Relaxed structures: InCoSb

One point defect at a time was put into InCoSb: In-on-Co antisite; In vacancy; In interstitial. The perfect cell has 24 atoms. Its lattice was held, and the atoms relaxed.

InCoSb (F-43m), relaxed in r2SCAN+rVV10:
{"group": "F-43m", "cell": {"a": 6.12}, "sites": [["Co", "4a", 0, 0, 0], ["In", "4d", 0.25, 0.25, 0.75], ["Sb", "4c", 0.25, 0.25, 0.25]]}

A neutral In-on-Co antisite in InCoSb (F-43m), 24-atom cell, relaxed in r2SCAN:
{"group": "F-43m", "cell": {"a": 12.293}, "sites": [["Co", "4b", 0, 0, 0.5], ["Co", "24g", 0.0013, 0.25, 0.75], ["In", "4a", 0, 0, 0], ["In", "16e", 0.1228, 0.1228, 0.6228], ["In", "16e", 0.1356, 0.1356, 0.1356], ["Sb", "16e", 0.1222, 0.1222, 0.3778], ["Sb", "16e", 0.134, 0.134, 0.866]]}

A neutral In-on-Co antisite in InCoSb (F-43m), 24-atom cell, relaxed in PBEsol:
{"group": "F-43m", "cell": {"a": 12.228}, "sites": [["Co", "4b", 0, 0, 0.5], ["Co", "24g", 0.0014, 0.25, 0.75], ["In", "4a", 0, 0, 0], ["In", "16e", 0.1225, 0.1225, 0.6225], ["In", "16e", 0.1349, 0.1349, 0.1349], ["Sb", "16e", 0.1225, 0.1225, 0.3775], ["Sb", "16e", 0.1344, 0.1344, 0.8656]]}

A neutral In-on-Co antisite in InCoSb (F-43m), 24-atom cell, relaxed in r2SCAN+rVV10:
{"group": "F-43m", "cell": {"a": 12.239}, "sites": [["Co", "4b", 0, 0, 0.5], ["Co", "24g", 0.0013, 0.25, 0.75], ["In", "4a", 0, 0, 0], ["In", "16e", 0.1227, 0.1227, 0.6227], ["In", "16e", 0.1353, 0.1353, 0.1353], ["Sb", "16e", 0.1223, 0.1223, 0.3777], ["Sb", "16e", 0.134, 0.134, 0.866]]}

A neutral In vacancy in InCoSb (F-43m), 24-atom cell, relaxed in r2SCAN:
{"group": "F-43m", "cell": {"a": 12.293}, "sites": [["Co", "16e", 0.1217, 0.1217, 0.6217], ["Co", "16e", 0.1253, 0.1253, 0.1253], ["In", "4c", 0.25, 0.25, 0.25], ["In", "24f", 0, 0, 0.2489], ["Sb", "4a", 0, 0, 0], ["Sb", "4b", 0, 0, 0.5], ["Sb", "24g", 0.0075, 0.25, 0.75]]}

A neutral In vacancy in InCoSb (F-43m), 24-atom cell, relaxed in PBEsol:
{"group": "F-43m", "cell": {"a": 12.228}, "sites": [["Co", "16e", 0.1219, 0.1219, 0.6219], ["Co", "16e", 0.1255, 0.1255, 0.1255], ["In", "4c", 0.25, 0.25, 0.25], ["In", "24f", 0, 0, 0.2488], ["Sb", "4a", 0, 0, 0], ["Sb", "4b", 0, 0, 0.5], ["Sb", "24g", 0.0087, 0.25, 0.75]]}

A neutral In vacancy in InCoSb (F-43m), 24-atom cell, relaxed in r2SCAN+rVV10:
{"group": "F-43m", "cell": {"a": 12.239}, "sites": [["Co", "16e", 0.122, 0.122, 0.622], ["Co", "16e", 0.1253, 0.1253, 0.1253], ["In", "4c", 0.25, 0.25, 0.25], ["In", "24f", 0, 0, 0.2489], ["Sb", "4a", 0, 0, 0], ["Sb", "4b", 0, 0, 0.5], ["Sb", "24g", 0.0077, 0.25, 0.75]]}

A neutral In interstitial in InCoSb (F-43m), 24-atom cell, relaxed in r2SCAN:
25
Lattice="0 6.1467 6.1467 6.1467 0 6.1467 6.1467 6.1467 0" pbc="T T T"
Co 3.06 2.987 0.092
Sb 1.382 1.54 1.382
Sb 4.574 4.576 1.572
Co 3.073 2.281 3.073
Co 0.092 2.987 3.06
Co 6.055 2.987 3.087
Sb 1.572 4.576 4.574
In 4.561 4.586 4.561
Sb 4.587 7.586 4.587
Sb 4.765 1.54 4.765
Sb 7.542 4.375 4.752
In 7.519 7.631 4.774
Co 3.087 2.987 6.055
Co 6.147 6.008 6.147
Co 6.147 12.251 6.147
Sb 4.752 4.375 7.542
In 4.774 7.631 7.519
In 7.533 10.53 7.533
In 7.732 4.586 7.732
Sb 7.707 7.586 7.707
In 10.719 7.596 7.721
Co 9.22 6.157 9.22
In 9.22 12.038 9.22
In 7.721 7.596 10.719
In 10.907 10.53 10.907

A neutral In interstitial in InCoSb (F-43m), 24-atom cell, relaxed in PBEsol:
25
Lattice="0 6.1142 6.1142 6.1142 0 6.1142 6.1142 6.1142 0" pbc="T T T"
Co 3.047 2.965 0.089
Sb 1.372 1.531 1.372
Sb 4.554 4.547 1.56
Co 0.089 2.965 3.047
Co 3.057 2.332 3.057
Co 6.025 2.965 3.068
In 4.535 4.56 4.535
Sb 1.56 4.547 4.554
Sb 4.562 7.544 4.562
Sb 4.742 1.531 4.742
Sb 7.501 4.346 4.728
In 7.482 7.586 4.747
Co 3.068 2.965 6.025
Co 6.114 5.969 6.114
Co 6.114 12.178 6.114
Sb 4.728 4.346 7.501
In 4.747 7.586 7.482
In 7.504 10.477 7.504
In 7.693 4.56 7.693
Sb 7.666 7.544 7.666
In 10.661 7.552 7.682
Co 9.171 6.119 9.171
In 9.171 11.998 9.171
In 7.682 7.552 10.661
In 10.839 10.477 10.839

A neutral In interstitial in InCoSb (F-43m), 24-atom cell, relaxed in r2SCAN+rVV10:
25
Lattice="0 6.1195 6.1195 6.1195 0 6.1195 6.1195 6.1195 0" pbc="T T T"
Co 3.048 2.971 0.086
Sb 1.375 1.529 1.375
Sb 4.556 4.554 1.563
Co 0.086 2.971 3.048
Co 3.06 2.305 3.06
Co 6.033 2.971 3.072
In 4.542 4.563 4.542
Sb 1.563 4.554 4.556
Sb 4.566 7.55 4.566
Sb 4.744 1.529 4.744
Sb 7.512 4.356 4.727
In 7.487 7.597 4.752
Co 3.072 2.971 6.033
Co 6.12 5.98 6.12
Co 6.12 12.189 6.12
Sb 4.727 4.356 7.512
In 4.752 7.597 7.487
In 7.506 10.484 7.506
In 7.697 4.563 7.697
Sb 7.673 7.55 7.673
In 10.671 7.56 7.687
Co 9.179 6.123 9.179
In 9.179 12.001 9.179
In 7.687 7.56 10.671
In 10.853 10.484 10.853
